Y2AlVO7 (Cm)

This crystal was built from Y2GaVO7 (Cm; itself made from Y2Si2O7 by substitution) by replacing Ga by Al.

How was it computed?
PBEsol: plane-wave DFT (ABINIT), gave the structure
HSE06: hybrid DFT (VASP), at the PBEsol geometry
PET-OMat-S+D3(BJ): machine-learned potential, relaxed for itself
SCAN: meta-GGA DFT (VASP), at the PBEsol geometry

Computing times, on virtual CPUs of a shared server
Method | k-points | One run
PBEsol (ABINIT) | 5×5×5 | 6.2 min on 16 CPUs
SCAN (VASP) | 5×5×5 | not given
HSE06 (VASP) | 3×3×3 | not given
PET-OMat-S+D3(BJ) | n/a | under 1 s on 1 CPU
One run is the wall time to compute the 11-atom cell from scratch, at fixed geometry with those k-points, plus any analysis of its bands, orbitals and charges, which differs between methods.

Where are the atoms?
The crystal is monoclinic (Cm). Its primitive cell in extended XYZ format, in Å:
11
Lattice="-4.5856 3.4115 -0.008 4.5856 3.4115 -0.008 0 -1.0436 -4.8841" pbc="T T T"
O 1.424 4.383 -3.829
O 1.474 1.384 -1.02
O -1.474 1.384 -1.02
O -1.424 4.383 -3.829
O 0 6.281 -2.516
O 0 3.836 -1.38
O 0 2.031 -3.545
V 0 4.649 -2.905
Al 0 1.209 -1.983
Y -1.753 3.352 -0.024
Y 1.753 3.352 -0.024

Y has 6 O at 2.22 to 2.36 Å; Al has 4 O at 1.77 to 1.83 Å; V has 4 O at 1.68 to 1.73 Å.

What is known of its stability?
At 0 K, PET-OMat-S+D3(BJ) finds no imaginary vibration in a supercell of 22 atoms.

What does the calculation predict?
Property | Method and value
Band gap (eV) | PBEsol gives 2.92, HSE06 gives 4.41, SCAN gives 3.18
Formation energy (eV/atom) | PBEsol gives −3.166
Volume per atom (Å³) | PBEsol gives 13.90, PET-OMat-S+D3(BJ) gives 14.16
Bulk modulus (GPa) | PET-OMat-S+D3(BJ) gives 117

In PBEsol the gap is nearly direct; the valence edge is mainly O p; the conduction edge is mainly V d.